Relaxed structures: BaOsF6

In BaOsF6, every Ba atom was replaced by Ca, Sr or Pb. Each began in the structure of BaOsF6, and the atoms and the lattice relaxed within its symmetry.

BaOsF6 (R-3m), spin-polarized, relaxed in PBEsol:
{"group": "R-3m", "cell": {"a": 7.484, "c": 7.218}, "sites": [["Ba", "3a", 0, 0, 0], ["F", "18h", 0.0964, 0.5482, 0.332], ["Os", "3b", 0, 0, 0.5]]}

BaOsF6 (R-3m), spin-polarized, relaxed in r2SCANh:
{"group": "R-3m", "cell": {"a": 7.525, "c": 7.198}, "sites": [["Ba", "3a", 0, 0, 0], ["F", "18h", 0.0945, 0.5472, 0.3277], ["Os", "3b", 0, 0, 0.5]]}

CaOsF6 (R-3m), spin-polarized, unstable to distortion according to a learned potential, relaxed in r2SCAN:
{"group": "R-3m", "cell": {"a": 7.037, "c": 7.007}, "sites": [["Ca", "3a", 0, 0, 0], ["F", "18h", 0.0852, 0.5426, 0.3404], ["Os", "3b", 0, 0, 0.5]]}

CaOsF6 (R-3m), spin-polarized, unstable to distortion according to a learned potential, relaxed in HSE06:
{"group": "R-3m", "cell": {"a": 7.1, "c": 7.051}, "sites": [["Ca", "3a", 0, 0, 0], ["F", "18h", 0.0879, 0.544, 0.3383], ["Os", "3b", 0, 0, 0.5]]}

SrOsF6 (R-3m), spin-polarized, unstable to distortion according to a learned potential, relaxed in r2SCAN:
{"group": "R-3m", "cell": {"a": 7.264, "c": 7.045}, "sites": [["F", "18h", 0.0896, 0.5448, 0.3364], ["Os", "3b", 0, 0, 0.5], ["Sr", "3a", 0, 0, 0]]}

SrOsF6 (R-3m), spin-polarized, unstable to distortion according to a learned potential, relaxed in r2SCANh:
{"group": "R-3m", "cell": {"a": 7.247, "c": 7.04}, "sites": [["F", "18h", 0.09, 0.545, 0.336], ["Os", "3b", 0, 0, 0.5], ["Sr", "3a", 0, 0, 0]]}

SrOsF6 (R-3m), spin-polarized, unstable to distortion according to a learned potential, relaxed in HSE06:
{"group": "R-3m", "cell": {"a": 7.318, "c": 7.109}, "sites": [["F", "18h", 0.0927, 0.5464, 0.3347], ["Os", "3b", 0, 0, 0.5], ["Sr", "3a", 0, 0, 0]]}

PbOsF6 (R-3m), spin-polarized, unstable to distortion according to a learned potential, relaxed in r2SCAN:
{"group": "R-3m", "cell": {"a": 7.313, "c": 7.118}, "sites": [["F", "18h", 0.0921, 0.546, 0.3357], ["Os", "3b", 0, 0, 0.5], ["Pb", "3a", 0, 0, 0]]}

PbOsF6 (R-3m), spin-polarized, unstable to distortion according to a learned potential, relaxed in HSE06:
{"group": "R-3m", "cell": {"a": 7.379, "c": 7.181}, "sites": [["F", "18h", 0.0951, 0.5476, 0.3337], ["Os", "3b", 0, 0, 0.5], ["Pb", "3a", 0, 0, 0]]}

SrOsF6 (R-3m), held on the lattice of BaOsF6, spin-polarized, relaxed in PBEsol:
{"group": "R-3m", "cell": {"a": 7.485, "c": 7.217}, "sites": [["F", "18h", 0.0994, 0.5497, 0.3372], ["Os", "3b", 0, 0, 0.5], ["Sr", "3a", 0, 0, 0]]}

SrOsF6 (R-3m), held on the lattice of BaOsF6, spin-polarized, relaxed in r2SCAN:
{"group": "R-3m", "cell": {"a": 7.544, "c": 7.194}, "sites": [["F", "18h", 0.0968, 0.5484, 0.3335], ["Os", "3b", 0, 0, 0.5], ["Sr", "3a", 0, 0, 0]]}

SrOsF6 (R-3m), held on the lattice of BaOsF6, spin-polarized, relaxed in HSE06:
{"group": "R-3m", "cell": {"a": 7.58, "c": 7.286}, "sites": [["F", "18h", 0.0998, 0.5499, 0.3316], ["Os", "3b", 0, 0, 0.5], ["Sr", "3a", 0, 0, 0]]}
